Relaxed structures: AgI

The crystal structure of AgI was changed from P63mc to I-4m2, CsCl type, wurtzite or P4/nmm. The composition was held, and the atoms and the lattice relaxed within each structure's symmetry.

AgI (P63mc), started as P63mc, relaxed in PBE+D3(BJ) (VASP):
{"group": "P6_3mc", "cell": {"a": 4.436, "c": 14.604}, "sites": [["Ag", "2a", 0, 0, 0.3214], ["Ag", "2b", "1/3", "2/3", 0.9288], ["I", "2a", 0, 0, 0.0183], ["I", "2b", "1/3", "2/3", 0.7315]]}

AgI (F-43m), relaxed in PBE+D3(BJ) (VASP):
{"group": "F-43m", "cell": {"a": 6.497}, "sites": [["Ag", "4d", 0.25, 0.25, 0.75], ["I", "4a", 0, 0, 0]]}

AgI (Pm-3m), unstable to distortion according to a learned potential, relaxed in PBE+D3(BJ) (VASP):
{"group": "Pm-3m", "cell": {"a": 3.771}, "sites": [["Ag", "1a", 0, 0, 0], ["I", "1b", 0.5, 0.5, 0.5]]}

AgI (P63mc), started as wurtzite, relaxed in PBE+D3(BJ) (VASP):
{"group": "P6_3mc", "cell": {"a": 4.587, "c": 7.528}, "sites": [["Ag", "2b", "1/3", "2/3", 0.0032], ["I", "2b", "1/3", "2/3", 0.3767]]}

AgI (P4/nmm), relaxed in PBE+D3(BJ) (VASP):
{"group": "P4/nmm", "origin": 2, "cell": {"a": 4.393, "c": 6.232}, "sites": [["Ag", "2a", 0.25, 0.75, 0], ["I", "2c", 0.25, 0.25, 0.6999]]}
